Tetragonal LaAgAlSi2 from first principles

LaAgAlSi2 was modelled from LaPtAlSi2 (I4mm) by replacing Pt by Ag.

Method
Structure relaxed by r2SCAN in our DFT code. Relaxed separately: PBEsol (our DFT code).

Computing times, on virtual CPUs of a shared AMD EPYC server
Method | k-points | One run
r2SCAN (our DFT code) | 9×9×9 | 43 s on 1 CPU
PBEsol (our DFT code) | 9×9×9 | 22 s on 1 CPU
r2SCAN+D3(BJ)-ATM (our DFT code) | 9×9×9 | 28 s on 1 CPU
HSE06 (our DFT code) | 7×7×7 | 65 s on 2 CPUs
One run is the wall time to compute the 5-atom cell from scratch, at fixed geometry with those k-points, plus any analysis of its bands, orbitals and charges, which differs between methods.

The plasma energy is the unscreened one, from the bands' slopes on the Fermi surface, which was sampled on a fine grid of its own, and not on the k-mesh. It is not the plasmon's energy, which is shifted by transitions between bands. Among metals that have been measured, Drude fits to optical data mostly come within 10% of such values for simple and noble metals. They are up to about 40% lower for transition metals and their compounds, and lower still for strongly correlated ones. The mean over directions is a root mean square, and can be far from the value in any one direction: here the values in the basal plane and along c differ by a factor of up to 2.1. The resistivity is only the part that phonons cause in a perfect, ordered crystal, by the Boltzmann equation with harmonic phonons and no thermal expansion. In tests, half of 74 compounds measured 1.1 to 2 times r2SCAN's value, or 1.2 to 2.1 times PBEsol's, in part from their defects. A quarter measured more, carbides often several times as much, and a few about a third less than was computed. The mean over directions is the inverse of the mean conductivity, and is near a polycrystal's value.

Structure
The crystal is tetragonal, I4mm (No. 107), with a = 4.492 Å, c = 9.960 Å. Its sites are Al 2a (0, 0, 0.386); Si 4b (0, 1/2, 0.264); La 2a (0, 0, 0.011); Ag 2a (0, 0, 0.641).

Properties
Property | r2SCAN | PBEsol
Formation energy (eV/atom) | −0.361 | −0.411
Volume per atom (Å³) | 20.09 | 19.53
Resistivity from phonons at 300 K (mean over directions), in μΩ cm | n/a | 25.5
Drude plasma energy (mean over directions), in eV | 5.13 | 5.00

It has no band gap in r2SCAN. It has none in HSE06 either. Local-orbital BLYP in the program SIESTA disagrees on the volume per atom, giving 21.92 Å³.

Stability
At 0 K, r2SCAN finds an imaginary vibration in a supercell of 135 atoms, which may only come from too few k-points, though PBEsol finds no imaginary vibration in a supercell of 135 atoms.